Relaxed structures: CuAl2O4

In CuAl2O4, one Cu atom in 4 was replaced by Fe or Ag. All runs used one cell of 28 atoms, in which the atoms and the lattice relaxed.

Fe substituting for Cu in CuAl2O4 (Fd-3m), 1 in 4, spin-polarized, relaxed in PBEsol:
{"group": "P-4m2", "cell": {"a": 5.72, "c": 8.101}, "sites": [["Al", "4j", 0, 0.245, 0.3749], ["Al", "4k", 0.2494, 0.5, 0.1222], ["Cu", "1a", 0, 0, 0], ["Cu", "2g", 0, 0.5, 0.7533], ["Fe", "1c", 0.5, 0.5, 0.5], ["O", "4j", 0, 0.2228, 0.6094], ["O", "4j", 0, 0.2812, 0.1438], ["O", "4k", 0.227, 0.5, 0.3664], ["O", "4k", 0.2808, 0.5, 0.8885]]}

Fe substituting for Cu in CuAl2O4 (Fd-3m), 1 in 4, spin-polarized, relaxed in r2SCAN:
{"group": "P-4m2", "cell": {"a": 5.69, "c": 8.177}, "sites": [["Al", "4j", 0, 0.2459, 0.3742], ["Al", "4k", 0.2505, 0.5, 0.1209], ["Cu", "1a", 0, 0, 0], ["Cu", "2g", 0, 0.5, 0.7471], ["Fe", "1c", 0.5, 0.5, 0.5], ["O", "4j", 0, 0.2241, 0.6067], ["O", "4j", 0, 0.2807, 0.1464], ["O", "4k", 0.2277, 0.5, 0.3659], ["O", "4k", 0.2793, 0.5, 0.8907]]}

Fe substituting for Cu in CuAl2O4 (Fd-3m), 1 in 4, spin-polarized, relaxed in HISS:
{"group": "P-4m2", "cell": {"a": 5.662, "c": 8.169}, "sites": [["Al", "4j", 0, 0.247, 0.3729], ["Al", "4k", 0.2471, 0.5, 0.1206], ["Cu", "1a", 0, 0, 0], ["Cu", "2g", 0, 0.5, 0.7468], ["Fe", "1c", 0.5, 0.5, 0.5], ["O", "4j", 0, 0.2268, 0.6065], ["O", "4j", 0, 0.2843, 0.1505], ["O", "4k", 0.2292, 0.5, 0.3689], ["O", "4k", 0.2792, 0.5, 0.8901]]}

Fe substituting for Cu in CuAl2O4 (Fd-3m), 1 in 4, spin-polarized, relaxed in HSE06:
{"group": "P-4m2", "cell": {"a": 5.687, "c": 8.197}, "sites": [["Al", "4j", 0, 0.2469, 0.3732], ["Al", "4k", 0.2479, 0.5, 0.1206], ["Cu", "1a", 0, 0, 0], ["Cu", "2g", 0, 0.5, 0.7469], ["Fe", "1c", 0.5, 0.5, 0.5], ["O", "4j", 0, 0.2262, 0.6065], ["O", "4j", 0, 0.2837, 0.1496], ["O", "4k", 0.2291, 0.5, 0.3684], ["O", "4k", 0.2794, 0.5, 0.8903]]}

Ag substituting for Cu in CuAl2O4 (Fd-3m), 1 in 4, spin-polarized, relaxed in PBEsol:
{"group": "P-4m2", "cell": {"a": 5.768, "c": 8.144}, "sites": [["Ag", "1c", 0.5, 0.5, 0.5], ["Al", "4j", 0, 0.2477, 0.371], ["Al", "4k", 0.2484, 0.5, 0.1204], ["Cu", "1a", 0, 0, 0], ["Cu", "2g", 0, 0.5, 0.7489], ["O", "4j", 0, 0.2209, 0.6103], ["O", "4j", 0, 0.277, 0.1319], ["O", "4k", 0.2079, 0.5, 0.3486], ["O", "4k", 0.2796, 0.5, 0.8884]]}

Ag substituting for Cu in CuAl2O4 (Fd-3m), 1 in 4, spin-polarized, relaxed in r2SCAN (doubtful: the cells may differ in a second way, such as a distortion that only some of them made, so their differences needn't come from the stated change):
{"group": "P-4m2", "cell": {"a": 5.889, "c": 7.764}, "sites": [["Ag", "1c", 0.5, 0.5, 0.5], ["Al", "4j", 0, 0.2473, 0.3704], ["Al", "4k", 0.2473, 0.5, 0.1203], ["Cu", "1a", 0, 0, 0], ["Cu", "2g", 0, 0.5, 0.7502], ["O", "4j", 0, 0.2133, 0.6192], ["O", "4j", 0, 0.2849, 0.1235], ["O", "4k", 0.199, 0.5, 0.3573], ["O", "4k", 0.288, 0.5, 0.8793]]}

Ag substituting for Cu in CuAl2O4 (Fd-3m), 1 in 4, spin-polarized, relaxed in HISS:
{"group": "P-4m2", "cell": {"a": 5.815, "c": 7.868}, "sites": [["Ag", "1c", 0.5, 0.5, 0.5], ["Al", "4j", 0, 0.2463, 0.3695], ["Al", "4k", 0.2467, 0.5, 0.1194], ["Cu", "1a", 0, 0, 0], ["Cu", "2g", 0, 0.5, 0.7521], ["O", "4j", 0, 0.2159, 0.6168], ["O", "4j", 0, 0.2829, 0.1254], ["O", "4k", 0.2024, 0.5, 0.3529], ["O", "4k", 0.2858, 0.5, 0.8817]]}

Ag substituting for Cu in CuAl2O4 (Fd-3m), 1 in 4, spin-polarized, relaxed in HSE06:
{"group": "P-4m2", "cell": {"a": 5.914, "c": 7.655}, "sites": [["Ag", "1c", 0.5, 0.5, 0.5], ["Al", "4j", 0, 0.2479, 0.3719], ["Al", "4k", 0.2478, 0.5, 0.1219], ["Cu", "1a", 0, 0, 0], ["Cu", "2g", 0, 0.5, 0.7523], ["O", "4j", 0, 0.2124, 0.6214], ["O", "4j", 0, 0.2869, 0.1235], ["O", "4k", 0.1988, 0.5, 0.3632], ["O", "4k", 0.2891, 0.5, 0.8774]]}
